Relaxed structures: ZrTiPt2Si2

In ZrTiPt2Si2, one Si atom in 8 (site 2 of 2) was replaced by N, Ga or Ge. All runs used one cell of 24 atoms, in which the atoms and the lattice relaxed.

ZrTiPt2Si2 (P-4m2), relaxed in BEEF-vdW (VASP):
{"group": "P-4m2", "cell": {"a": 4.26, "c": 6.034}, "sites": [["Pt", "2g", 0, 0.5, 0.763], ["Si", "1a", 0, 0, 0], ["Si", "1c", 0.5, 0.5, 0.5], ["Ti", "1b", 0.5, 0.5, 0], ["Zr", "1d", 0, 0, 0.5]]}

ZrTiPt2Si2 (P-4m2), relaxed in LDA (GPAW):
{"group": "P-4m2", "cell": {"a": 4.183, "c": 5.922}, "sites": [["Pt", "2g", 0, 0.5, 0.7619], ["Si", "1a", 0, 0, 0], ["Si", "1c", 0.5, 0.5, 0.5], ["Ti", "1b", 0.5, 0.5, 0], ["Zr", "1d", 0, 0, 0.5]]}

ZrTiPt2Si2 (P-4m2), relaxed in r2SCAN+rVV10 (our DFT code):
{"group": "P-4m2", "cell": {"a": 4.225, "c": 5.981}, "sites": [["Pt", "2g", 0, 0.5, 0.7628], ["Si", "1a", 0, 0, 0], ["Si", "1c", 0.5, 0.5, 0.5], ["Ti", "1b", 0.5, 0.5, 0], ["Zr", "1d", 0, 0, 0.5]]}

N substituting for Si (site 2 of 2) in ZrTiPt2Si2 (P-4m2), 1 in 8, relaxed in r2SCAN (our DFT code):
24
Lattice="0 8.4844 -0.0423 -8.3536 0 0 -4.1768 -4.273 6.1054" pbc="T T T"
Si -4.146 0.016 0
Si -0.036 0.016 0
Ti -2.091 2.052 0.004
Ti -2.091 6.311 0.113
Pt -6.268 4.275 1.149
Pt -6.268 -0.102 1.342
Pt -2.091 -0.03 1.498
Pt -2.091 4.152 1.494
Si -6.268 -2.092 2.998
Si -2.091 2.106 3.014
Si -2.091 6.269 3.013
Zr -8.321 -0.025 3.052
Zr -4.215 -0.025 3.052
N -6.268 3.132 3.093
Zr -8.152 4.082 3.054
Zr -4.384 4.082 3.054
Pt -8.336 -2.183 4.597
Pt -4.2 -2.183 4.597
Pt -8.359 2.034 4.751
Pt -4.177 2.034 4.751
Ti -10.445 -2.216 6.016
Ti -10.445 2.046 5.968
Si -8.278 -0.11 6.079
Si -4.258 -0.11 6.079

N substituting for Si (site 2 of 2) in ZrTiPt2Si2 (P-4m2), 1 in 8, relaxed in PBEsol (our DFT code):
24
Lattice="0 8.431 -0.0397 -8.3108 0 0 -4.1554 -4.2444 6.0723" pbc="T T T"
Ti -2.08 2.04 0.002
Ti -2.08 6.272 0.1
Pt -6.236 4.233 1.163
Pt -6.236 -0.098 1.336
Pt -2.08 -0.031 1.49
Pt -2.08 4.129 1.488
Si -6.236 6.344 2.942
Zr -8.275 -0.023 3.033
Zr -4.197 -0.023 3.033
Si -2.08 2.087 3.005
Zr -8.126 4.062 3.039
Zr -4.346 4.062 3.039
Si -2.08 6.239 2.994
N -6.236 3.125 3.109
Pt -8.294 -2.167 4.568
Pt -4.178 -2.167 4.568
Pt -8.316 2.023 4.717
Pt -4.155 2.023 4.717
Ti -10.391 2.031 5.948
Ti -10.391 -2.204 5.982
Si -8.238 -0.108 6.046
Si -4.234 -0.108 6.046
Si -8.277 -4.23 6.07
Si -4.195 -4.23 6.07

N substituting for Si (site 2 of 2) in ZrTiPt2Si2 (P-4m2), 1 in 8, relaxed in BEEF-vdW (VASP):
24
Lattice="0 8.5445 -0.067 -8.4049 0 0 -4.2024 -4.3207 6.1644" pbc="T T T"
Ti -2.104 2.057 0.005
Ti -2.104 6.341 0.118
Pt -6.306 4.33 1.122
Pt -6.306 -0.078 1.362
Pt -2.104 -0.033 1.515
Pt -2.104 4.168 1.505
Si -2.104 2.108 3.043
Si -2.104 6.307 3.019
Si -6.306 6.427 2.951
Zr -8.378 -0.05 3.082
Zr -4.235 -0.05 3.082
N -6.306 3.155 3.086
Zr -8.193 4.093 3.062
Zr -4.42 4.093 3.062
Pt -8.385 -2.218 4.637
Pt -4.227 -2.218 4.637
Pt -8.393 2.027 4.785
Pt -4.22 2.027 4.785
Ti -10.509 2.074 6.001
Ti -10.509 -2.245 6.061
Si -8.32 -0.129 6.124
Si -4.293 -0.129 6.124
Si -8.367 -4.298 6.163
Si -4.245 -4.298 6.163

N substituting for Si (site 2 of 2) in ZrTiPt2Si2 (P-4m2), 1 in 8, relaxed in r2SCAN+rVV10 (our DFT code):
24
Lattice="0 8.457 -0.0449 -8.3304 0 0 -4.1652 -4.2612 6.0905" pbc="T T T"
Si -4.132 0.02 -0.001
Si -0.038 0.02 -0.001
Ti -2.085 2.046 0.002
Ti -2.085 6.292 0.109
Pt -6.251 4.266 1.147
Pt -6.251 -0.094 1.339
Pt -2.085 -0.029 1.496
Pt -2.085 4.14 1.491
Si -6.251 6.365 2.942
Zr -8.295 -0.022 3.043
Zr -4.207 -0.022 3.043
Si -2.085 2.098 3.009
Zr -8.13 4.065 3.042
Zr -4.372 4.065 3.042
Si -2.085 6.249 3.004
N -6.251 3.084 3.086
Pt -8.313 -2.178 4.583
Pt -4.188 -2.178 4.583
Pt -8.335 2.027 4.738
Pt -4.166 2.027 4.738
Ti -10.416 -2.207 6.002
Ti -10.416 2.044 5.957
Si -8.254 -0.111 6.062
Si -4.247 -0.111 6.062

N substituting for Si (site 2 of 2) in ZrTiPt2Si2 (P-4m2), 1 in 8, relaxed in HSE06 (our DFT code):
24
Lattice="0 8.469 -0.0424 -8.3256 0 0 -4.1628 -4.2654 6.0827" pbc="T T T"
Si -4.13 0.016 0
Si -0.038 0.016 0
Ti -2.084 2.047 0.007
Ti -2.084 6.298 0.119
Pt -6.247 4.277 1.148
Pt -6.247 -0.112 1.334
Pt -2.084 -0.033 1.492
Pt -2.084 4.146 1.482
Si -6.247 6.375 2.94
Zr -8.298 -0.038 3.04
Zr -4.196 -0.038 3.04
Si -2.084 2.099 3.001
Zr -8.122 4.083 3.045
Zr -4.372 4.083 3.045
Si -2.084 6.252 3.004
N -6.247 3.148 3.102
Pt -8.31 -2.177 4.586
Pt -4.184 -2.177 4.586
Pt -8.327 2.029 4.722
Pt -4.167 2.029 4.722
Ti -10.41 2.038 5.934
Ti -10.41 -2.206 5.995
Si -8.249 -0.109 6.054
Si -4.245 -0.109 6.054

Ga substituting for Si (site 2 of 2) in ZrTiPt2Si2 (P-4m2), 1 in 8, spin-polarized, relaxed in r2SCAN (our DFT code):
{"group": "I-4m2", "cell": {"a": 8.491, "c": 12.007}, "sites": [["Ga", "2a", 0, 0, 0], ["Pt", "8i", 0, 0.2504, 0.6315], ["Pt", "8i", 0, 0.2538, 0.1332], ["Si", "2b", 0, 0, 0.5], ["Si", "4f", 0, 0.5, 0.0003], ["Si", "8h", 0.2496, 0.2504, 0.75], ["Ti", "2c", 0, 0.5, 0.25], ["Ti", "2d", 0, 0.5, 0.75], ["Ti", "4e", 0, 0, 0.2499], ["Zr", "8g", 0.2498, 0.2498, 0]]}

Ga substituting for Si (site 2 of 2) in ZrTiPt2Si2 (P-4m2), 1 in 8, spin-polarized, relaxed in PBEsol (our DFT code):
{"group": "I-4m2", "cell": {"a": 8.444, "c": 11.945}, "sites": [["Ga", "2d", 0, 0.5, 0.75], ["Pt", "8i", 0, 0.2462, 0.6167], ["Pt", "8i", 0, 0.2495, 0.1188], ["Si", "2c", 0, 0.5, 0.25], ["Si", "4e", 0, 0, 0.2502], ["Si", "8g", 0.2494, 0.2494, 0], ["Ti", "2a", 0, 0, 0], ["Ti", "2b", 0, 0, 0.5], ["Ti", "4f", 0, 0.5, 0.0001], ["Zr", "8h", 0.2497, 0.2503, 0.75]]}

Ga substituting for Si (site 2 of 2) in ZrTiPt2Si2 (P-4m2), 1 in 8, spin-polarized, relaxed in BEEF-vdW (VASP):
{"group": "I-4m2", "cell": {"a": 8.548, "c": 12.083}, "sites": [["Ga", "2d", 0, 0.5, 0.75], ["Pt", "8i", 0, 0.246, 0.8834], ["Pt", "8i", 0, 0.2495, 0.3816], ["Si", "2c", 0, 0.5, 0.25], ["Si", "4e", 0, 0, 0.2499], ["Si", "8g", 0.2495, 0.2495, 0.5], ["Ti", "2a", 0, 0, 0], ["Ti", "2b", 0, 0, 0.5], ["Ti", "4f", 0, 0.5, 0.0001], ["Zr", "8h", 0.2499, 0.2501, 0.25]]}

Ga substituting for Si (site 2 of 2) in ZrTiPt2Si2 (P-4m2), 1 in 8, spin-polarized, relaxed in r2SCAN+rVV10 (our DFT code):
{"group": "I-4m2", "cell": {"a": 8.47, "c": 11.978}, "sites": [["Ga", "2d", 0, 0.5, 0.75], ["Pt", "8i", 0, 0.2463, 0.6168], ["Pt", "8i", 0, 0.2496, 0.1185], ["Si", "2c", 0, 0.5, 0.25], ["Si", "4e", 0, 0, 0.2502], ["Si", "8g", 0.2496, 0.2496, 0], ["Ti", "2a", 0, 0, 0], ["Ti", "2b", 0, 0, 0.5], ["Ti", "4f", 0, 0.5, 0.5], ["Zr", "8h", 0.2498, 0.2502, 0.75]]}

Ge substituting for Si (site 2 of 2) in ZrTiPt2Si2 (P-4m2), 1 in 8, relaxed in r2SCAN (our DFT code):
{"group": "I-4m2", "cell": {"a": 8.48, "c": 12.008}, "sites": [["Ge", "2c", 0, 0.5, 0.25], ["Pt", "8i", 0, 0.2468, 0.1171], ["Pt", "8i", 0, 0.2501, 0.6188], ["Si", "2d", 0, 0.5, 0.75], ["Si", "4e", 0, 0, 0.2499], ["Si", "8g", 0.2498, 0.2498, 0.5], ["Ti", "2a", 0, 0, 0], ["Ti", "2b", 0, 0, 0.5], ["Ti", "4f", 0, 0.5, 0.5004], ["Zr", "8h", 0.25, 0.25, 0.75]]}

Ge substituting for Si (site 2 of 2) in ZrTiPt2Si2 (P-4m2), 1 in 8, relaxed in PBEsol (our DFT code):
{"group": "I-4m2", "cell": {"a": 8.435, "c": 11.946}, "sites": [["Ge", "2c", 0, 0.5, 0.25], ["Pt", "8i", 0, 0.2468, 0.1173], ["Pt", "8i", 0, 0.2501, 0.619], ["Si", "2d", 0, 0.5, 0.75], ["Si", "4e", 0, 0, 0.25], ["Si", "8g", 0.2498, 0.2498, 0.5], ["Ti", "2a", 0, 0, 0], ["Ti", "2b", 0, 0, 0.5], ["Ti", "4f", 0, 0.5, 0.5003], ["Zr", "8h", 0.25, 0.25, 0.75]]}

Ge substituting for Si (site 2 of 2) in ZrTiPt2Si2 (P-4m2), 1 in 8, relaxed in BEEF-vdW (VASP):
{"group": "I-4m2", "cell": {"a": 8.535, "c": 12.087}, "sites": [["Ge", "2c", 0, 0.5, 0.25], ["Pt", "8i", 0, 0.2465, 0.1169], ["Pt", "8i", 0, 0.2501, 0.6187], ["Si", "2d", 0, 0.5, 0.75], ["Si", "4e", 0, 0, 0.25], ["Si", "8g", 0.2498, 0.2498, 0.5], ["Ti", "2a", 0, 0, 0], ["Ti", "2b", 0, 0, 0.5], ["Ti", "4f", 0, 0.5, 0.5004], ["Zr", "8h", 0.2498, 0.2502, 0.75]]}

Ge substituting for Si (site 2 of 2) in ZrTiPt2Si2 (P-4m2), 1 in 8, relaxed in LDA (GPAW):
{"group": "I-4m2", "cell": {"a": 8.374, "c": 11.86}, "sites": [["Ge", "2c", 0, 0.5, 0.25], ["Pt", "8i", 0, 0.247, 0.1176], ["Pt", "8i", 0, 0.2501, 0.6192], ["Si", "2d", 0, 0.5, 0.75], ["Si", "4e", 0, 0, 0.25], ["Si", "8g", 0.2497, 0.2497, 0.5], ["Ti", "2a", 0, 0, 0], ["Ti", "2b", 0, 0, 0.5], ["Ti", "4f", 0, 0.5, 0.5003], ["Zr", "8h", 0.25, 0.25, 0.25]]}

Ge substituting for Si (site 2 of 2) in ZrTiPt2Si2 (P-4m2), 1 in 8, relaxed in r2SCAN+rVV10 (our DFT code):
{"group": "I-4m2", "cell": {"a": 8.459, "c": 11.979}, "sites": [["Ge", "2c", 0, 0.5, 0.25], ["Pt", "8i", 0, 0.2468, 0.1171], ["Pt", "8i", 0, 0.2501, 0.6188], ["Si", "2d", 0, 0.5, 0.75], ["Si", "4e", 0, 0, 0.2499], ["Si", "8g", 0.2498, 0.2498, 0.5], ["Ti", "2a", 0, 0, 0], ["Ti", "2b", 0, 0, 0.5], ["Ti", "4f", 0, 0.5, 0.5003], ["Zr", "8h", 0.25, 0.25, 0.25]]}

Ge substituting for Si (site 2 of 2) in ZrTiPt2Si2 (P-4m2), 1 in 8, relaxed in HSE06 (our DFT code):
{"group": "I-4m2", "cell": {"a": 8.454, "c": 11.965}, "sites": [["Ge", "2c", 0, 0.5, 0.25], ["Pt", "8i", 0, 0.247, 0.1172], ["Pt", "8i", 0, 0.2501, 0.6188], ["Si", "2d", 0, 0.5, 0.75], ["Si", "4e", 0, 0, 0.2499], ["Si", "8g", 0.2499, 0.2499, 0.5], ["Ti", "2a", 0, 0, 0], ["Ti", "2b", 0, 0, 0.5], ["Ti", "4f", 0, 0.5, 0.5004], ["Zr", "8h", 0.2499, 0.2501, 0.75]]}
